Relaxed structures: In2Ga2As3Sb

A uniaxial stress strained In2Ga2As3Sb along [0001]. Positive strain is tensile. Indices refer to the conventional cell of the ordered crystal (R3m). The atoms and the rest of the lattice relaxed, so that the only stress is the imposed one.

In2Ga2As3Sb (R3m), relaxed in WC (SIESTA):
{"group": "R3m", "cell": {"a": 4.258, "c": 42.036}, "sites": [["As", "3a", 0, 0, 0.2498], ["As", "3a", 0, 0, 0.5072], ["As", "3a", 0, 0, 0.9927], ["Ga", "3a", 0, 0, 0.3089], ["Ga", "3a", 0, 0, 0.5662], ["In", "3a", 0, 0, 0.0554], ["In", "3a", 0, 0, 0.8185], ["Sb", "3a", 0, 0, 0.7513]]}

In2Ga2As3Sb (R3m), -1.5% uniaxial strain along [0001], relaxed in PBEsol (Quantum ESPRESSO):
{"group": "R3m", "cell": {"a": 4.243, "c": 41.115}, "sites": [["As", "3a", 0, 0, 0.0076], ["As", "3a", 0, 0, 0.493], ["As", "3a", 0, 0, 0.7505], ["Ga", "3a", 0, 0, 0.4335], ["Ga", "3a", 0, 0, 0.691], ["In", "3a", 0, 0, 0.1812], ["In", "3a", 0, 0, 0.9444], ["Sb", "3a", 0, 0, 0.2488]]}

In2Ga2As3Sb (R3m), -1.5% uniaxial strain along [0001], relaxed in WC (SIESTA):
{"group": "R3m", "cell": {"a": 4.274, "c": 41.399}, "sites": [["As", "3a", 0, 0, 0.0076], ["As", "3a", 0, 0, 0.4931], ["As", "3a", 0, 0, 0.7505], ["Ga", "3a", 0, 0, 0.4335], ["Ga", "3a", 0, 0, 0.6909], ["In", "3a", 0, 0, 0.1813], ["In", "3a", 0, 0, 0.9443], ["Sb", "3a", 0, 0, 0.2489]]}

In2Ga2As3Sb (R3m), -0.75% uniaxial strain along [0001], relaxed in PBEsol (Quantum ESPRESSO):
{"group": "R3m", "cell": {"a": 4.234, "c": 41.428}, "sites": [["As", "3a", 0, 0, 0.0074], ["As", "3a", 0, 0, 0.4929], ["As", "3a", 0, 0, 0.7503], ["Ga", "3a", 0, 0, 0.4337], ["Ga", "3a", 0, 0, 0.6911], ["In", "3a", 0, 0, 0.1813], ["In", "3a", 0, 0, 0.9445], ["Sb", "3a", 0, 0, 0.2487]]}

In2Ga2As3Sb (R3m), -0.75% uniaxial strain along [0001], relaxed in WC (SIESTA):
{"group": "R3m", "cell": {"a": 4.266, "c": 41.715}, "sites": [["As", "3a", 0, 0, 0.2497], ["As", "3a", 0, 0, 0.5071], ["As", "3a", 0, 0, 0.9926], ["Ga", "3a", 0, 0, 0.309], ["Ga", "3a", 0, 0, 0.5663], ["In", "3a", 0, 0, 0.0556], ["In", "3a", 0, 0, 0.8186], ["Sb", "3a", 0, 0, 0.7512]]}

In2Ga2As3Sb (R3m), +0.75% uniaxial strain along [0001], relaxed in PBEsol (Quantum ESPRESSO):
{"group": "R3m", "cell": {"a": 4.219, "c": 42.054}, "sites": [["As", "3a", 0, 0, 0.0072], ["As", "3a", 0, 0, 0.4927], ["As", "3a", 0, 0, 0.7501], ["Ga", "3a", 0, 0, 0.4339], ["Ga", "3a", 0, 0, 0.6913], ["In", "3a", 0, 0, 0.1816], ["In", "3a", 0, 0, 0.9447], ["Sb", "3a", 0, 0, 0.2486]]}

In2Ga2As3Sb (R3m), +0.75% uniaxial strain along [0001], relaxed in WC (SIESTA):
{"group": "R3m", "cell": {"a": 4.251, "c": 42.345}, "sites": [["As", "3a", 0, 0, 0.2499], ["As", "3a", 0, 0, 0.5073], ["As", "3a", 0, 0, 0.9929], ["Ga", "3a", 0, 0, 0.3088], ["Ga", "3a", 0, 0, 0.5661], ["In", "3a", 0, 0, 0.0553], ["In", "3a", 0, 0, 0.8183], ["Sb", "3a", 0, 0, 0.7514]]}

In2Ga2As3Sb (R3m), +1.5% uniaxial strain along [0001], relaxed in PBEsol (Quantum ESPRESSO):
{"group": "R3m", "cell": {"a": 4.212, "c": 42.367}, "sites": [["As", "3a", 0, 0, 0.25], ["As", "3a", 0, 0, 0.5075], ["As", "3a", 0, 0, 0.993], ["Ga", "3a", 0, 0, 0.3086], ["Ga", "3a", 0, 0, 0.566], ["In", "3a", 0, 0, 0.0552], ["In", "3a", 0, 0, 0.8183], ["Sb", "3a", 0, 0, 0.7515]]}

In2Ga2As3Sb (R3m), +1.5% uniaxial strain along [0001], relaxed in r2SCAN (VASP):
{"group": "R3m", "cell": {"a": 4.229, "c": 42.525}, "sites": [["As", "3a", 0, 0, 0.0071], ["As", "3a", 0, 0, 0.4924], ["As", "3a", 0, 0, 0.75], ["Ga", "3a", 0, 0, 0.434], ["Ga", "3a", 0, 0, 0.6915], ["In", "3a", 0, 0, 0.1815], ["In", "3a", 0, 0, 0.9449], ["Sb", "3a", 0, 0, 0.2485]]}

In2Ga2As3Sb (R3m), +1.5% uniaxial strain along [0001], relaxed in WC (SIESTA):
{"group": "R3m", "cell": {"a": 4.244, "c": 42.66}, "sites": [["As", "3a", 0, 0, 0.007], ["As", "3a", 0, 0, 0.4926], ["As", "3a", 0, 0, 0.75], ["Ga", "3a", 0, 0, 0.434], ["Ga", "3a", 0, 0, 0.6913], ["In", "3a", 0, 0, 0.1818], ["In", "3a", 0, 0, 0.9448], ["Sb", "3a", 0, 0, 0.2486]]}

In2Ga2As3Sb (R3m), +1.5% uniaxial strain along [0001], other dimensions held, relaxed in PBEsol (Quantum ESPRESSO):
{"group": "R3m", "cell": {"a": 4.226, "c": 42.367}, "sites": [["As", "3a", 0, 0, 0.007], ["As", "3a", 0, 0, 0.4926], ["As", "3a", 0, 0, 0.75], ["Ga", "3a", 0, 0, 0.434], ["Ga", "3a", 0, 0, 0.6913], ["In", "3a", 0, 0, 0.1817], ["In", "3a", 0, 0, 0.9448], ["Sb", "3a", 0, 0, 0.2486]]}

In2Ga2As3Sb (R3m), +1.5% uniaxial strain along [0001], other dimensions held, relaxed in WC (SIESTA):
{"group": "R3m", "cell": {"a": 4.259, "c": 42.66}, "sites": [["As", "3a", 0, 0, 0.007], ["As", "3a", 0, 0, 0.4927], ["As", "3a", 0, 0, 0.75], ["Ga", "3a", 0, 0, 0.434], ["Ga", "3a", 0, 0, 0.6913], ["In", "3a", 0, 0, 0.1817], ["In", "3a", 0, 0, 0.9447], ["Sb", "3a", 0, 0, 0.2486]]}
